Relaxed structures: Ba2CaWO6

In Ba2CaWO6, every Ca atom was replaced by Sr or Cd. Each began in the structure of Ba2CaWO6, and the atoms and the lattice relaxed within its symmetry.

Ba2CaWO6 (Fm-3m), relaxed in r2SCAN (our DFT code):
{"group": "Fm-3m", "cell": {"a": 8.405}, "sites": [["Ba", "8c", 0.25, 0.25, 0.25], ["Ca", "4a", 0, 0, 0], ["O", "24e", 0, 0, 0.2711], ["W", "4b", 0, 0, 0.5]]}

Ba2CaWO6 (Fm-3m), relaxed in PBEsol+D3(BJ) (our DFT code):
{"group": "Fm-3m", "cell": {"a": 8.294}, "sites": [["Ba", "8c", 0.25, 0.25, 0.25], ["Ca", "4a", 0, 0, 0], ["O", "24e", 0, 0, 0.2691], ["W", "4b", 0, 0, 0.5]]}

Ba2CaWO6 (Fm-3m), relaxed in BEEF-vdW (VASP):
{"group": "Fm-3m", "cell": {"a": 8.501}, "sites": [["Ba", "8c", 0.25, 0.25, 0.25], ["Ca", "4a", 0, 0, 0], ["O", "24e", 0, 0, 0.2711], ["W", "4b", 0, 0, 0.5]]}

Ba2CaWO6 (Fm-3m), relaxed in r2SCAN+rVV10+SOC (our DFT code):
{"group": "Fm-3m", "cell": {"a": 8.372}, "sites": [["Ba", "8c", 0.25, 0.25, 0.25], ["Ca", "4a", 0, 0, 0], ["O", "24e", 0, 0, 0.2707], ["W", "4b", 0, 0, 0.5]]}

Ba2CaWO6 (Fm-3m), relaxed in HSEsol (our DFT code):
{"group": "Fm-3m", "cell": {"a": 8.318}, "sites": [["Ba", "8c", 0.25, 0.25, 0.25], ["Ca", "4a", 0, 0, 0], ["O", "24e", 0, 0, 0.271], ["W", "4b", 0, 0, 0.5]]}

Ba2CaWO6 (Fm-3m), relaxed in optB88-vdW (SIESTA):
{"group": "Fm-3m", "cell": {"a": 8.455}, "sites": [["Ba", "8c", 0.25, 0.25, 0.25], ["Ca", "4a", 0, 0, 0], ["O", "24e", 0, 0, 0.27], ["W", "4b", 0, 0, 0.5]]}

Ba2SrWO6 (Fm-3m), unstable to distortion according to a learned potential, relaxed in r2SCAN (our DFT code):
{"group": "Fm-3m", "cell": {"a": 8.611}, "sites": [["Ba", "8c", 0.25, 0.25, 0.25], ["O", "24e", 0, 0, 0.2769], ["Sr", "4a", 0, 0, 0], ["W", "4b", 0, 0, 0.5]]}

Ba2SrWO6 (Fm-3m), unstable to distortion according to a learned potential, relaxed in PBEsol (VASP):
{"group": "Fm-3m", "cell": {"a": 8.576}, "sites": [["Ba", "8c", 0.25, 0.25, 0.25], ["O", "24e", 0, 0, 0.2756], ["Sr", "4a", 0, 0, 0], ["W", "4b", 0, 0, 0.5]]}

Ba2SrWO6 (Fm-3m), unstable to distortion according to a learned potential, relaxed in BEEF-vdW (VASP):
{"group": "Fm-3m", "cell": {"a": 8.714}, "sites": [["Ba", "8c", 0.25, 0.25, 0.25], ["O", "24e", 0, 0, 0.277], ["Sr", "4a", 0, 0, 0], ["W", "4b", 0, 0, 0.5]]}

Ba2SrWO6 (Fm-3m), unstable to distortion according to a learned potential, relaxed in r2SCAN+rVV10+SOC (our DFT code):
{"group": "Fm-3m", "cell": {"a": 8.577}, "sites": [["Ba", "8c", 0.25, 0.25, 0.25], ["O", "24e", 0, 0, 0.2765], ["Sr", "4a", 0, 0, 0], ["W", "4b", 0, 0, 0.5]]}

Ba2SrWO6 (Fm-3m), unstable to distortion according to a learned potential, relaxed in HSE06 (our DFT code):
{"group": "Fm-3m", "cell": {"a": 8.597}, "sites": [["Ba", "8c", 0.25, 0.25, 0.25], ["O", "24e", 0, 0, 0.2774], ["Sr", "4a", 0, 0, 0], ["W", "4b", 0, 0, 0.5]]}

Ba2SrWO6 (Fm-3m), unstable to distortion according to a learned potential, relaxed in HSEsol (our DFT code):
{"group": "Fm-3m", "cell": {"a": 8.52}, "sites": [["Ba", "8c", 0.25, 0.25, 0.25], ["O", "24e", 0, 0, 0.2766], ["Sr", "4a", 0, 0, 0], ["W", "4b", 0, 0, 0.5]]}

Ba2SrWO6 (Fm-3m), unstable to distortion according to a learned potential, relaxed in optB88-vdW (SIESTA):
{"group": "Fm-3m", "cell": {"a": 8.665}, "sites": [["Ba", "8c", 0.25, 0.25, 0.25], ["O", "24e", 0, 0, 0.2759], ["Sr", "4a", 0, 0, 0], ["W", "4b", 0, 0, 0.5]]}

Ba2CdWO6 (Fm-3m), relaxed in PBEsol+D3(BJ) (our DFT code):
{"group": "Fm-3m", "cell": {"a": 8.261}, "sites": [["Ba", "8c", 0.25, 0.25, 0.25], ["Cd", "4a", 0, 0, 0], ["O", "24e", 0, 0, 0.2687], ["W", "4b", 0, 0, 0.5]]}

Ba2CdWO6 (Fm-3m), relaxed in BEEF-vdW (VASP):
{"group": "Fm-3m", "cell": {"a": 8.48}, "sites": [["Ba", "8c", 0.25, 0.25, 0.25], ["Cd", "4a", 0, 0, 0], ["O", "24e", 0, 0, 0.2711], ["W", "4b", 0, 0, 0.5]]}

Ba2CdWO6 (Fm-3m), relaxed in r2SCAN+rVV10+SOC (our DFT code):
{"group": "Fm-3m", "cell": {"a": 8.329}, "sites": [["Ba", "8c", 0.25, 0.25, 0.25], ["Cd", "4a", 0, 0, 0], ["O", "24e", 0, 0, 0.27], ["W", "4b", 0, 0, 0.5]]}

Ba2CdWO6 (Fm-3m), relaxed in HSEsol (our DFT code):
{"group": "Fm-3m", "cell": {"a": 8.273}, "sites": [["Ba", "8c", 0.25, 0.25, 0.25], ["Cd", "4a", 0, 0, 0], ["O", "24e", 0, 0, 0.2702], ["W", "4b", 0, 0, 0.5]]}

Ba2CdWO6 (Fm-3m), relaxed in optB88-vdW (SIESTA):
{"group": "Fm-3m", "cell": {"a": 8.435}, "sites": [["Ba", "8c", 0.25, 0.25, 0.25], ["Cd", "4a", 0, 0, 0], ["O", "24e", 0, 0, 0.27], ["W", "4b", 0, 0, 0.5]]}

Ba2SrWO6 (Fm-3m), held on the lattice of Ba2CaWO6, relaxed in r2SCAN (our DFT code):
{"group": "Fm-3m", "cell": {"a": 8.405}, "sites": [["Ba", "8c", 0.25, 0.25, 0.25], ["O", "24e", 0, 0, 0.2743], ["Sr", "4a", 0, 0, 0], ["W", "4b", 0, 0, 0.5]]}

Ba2SrWO6 (Fm-3m), held on the lattice of Ba2CaWO6, relaxed in PBEsol (VASP):
{"group": "Fm-3m", "cell": {"a": 8.366}, "sites": [["Ba", "8c", 0.25, 0.25, 0.25], ["O", "24e", 0, 0, 0.273], ["Sr", "4a", 0, 0, 0], ["W", "4b", 0, 0, 0.5]]}

Ba2SrWO6 (Fm-3m), held on the lattice of Ba2CaWO6, relaxed in BEEF-vdW (VASP):
{"group": "Fm-3m", "cell": {"a": 8.501}, "sites": [["Ba", "8c", 0.25, 0.25, 0.25], ["O", "24e", 0, 0, 0.2743], ["Sr", "4a", 0, 0, 0], ["W", "4b", 0, 0, 0.5]]}

Ba2SrWO6 (Fm-3m), held on the lattice of Ba2CaWO6, relaxed in r2SCAN+rVV10+SOC (our DFT code):
{"group": "Fm-3m", "cell": {"a": 8.372}, "sites": [["Ba", "8c", 0.25, 0.25, 0.25], ["O", "24e", 0, 0, 0.2739], ["Sr", "4a", 0, 0, 0], ["W", "4b", 0, 0, 0.5]]}

Ba2SrWO6 (Fm-3m), held on the lattice of Ba2CaWO6, relaxed in HSE06 (our DFT code):
{"group": "Fm-3m", "cell": {"a": 8.395}, "sites": [["Ba", "8c", 0.25, 0.25, 0.25], ["O", "24e", 0, 0, 0.2747], ["Sr", "4a", 0, 0, 0], ["W", "4b", 0, 0, 0.5]]}

Ba2SrWO6 (Fm-3m), held on the lattice of Ba2CaWO6, relaxed in HSEsol (our DFT code):
{"group": "Fm-3m", "cell": {"a": 8.318}, "sites": [["Ba", "8c", 0.25, 0.25, 0.25], ["O", "24e", 0, 0, 0.274], ["Sr", "4a", 0, 0, 0], ["W", "4b", 0, 0, 0.5]]}

Ba2SrWO6 (Fm-3m), held on the lattice of Ba2CaWO6, relaxed in optB88-vdW (SIESTA):
{"group": "Fm-3m", "cell": {"a": 8.455}, "sites": [["Ba", "8c", 0.25, 0.25, 0.25], ["O", "24e", 0, 0, 0.2733], ["Sr", "4a", 0, 0, 0], ["W", "4b", 0, 0, 0.5]]}
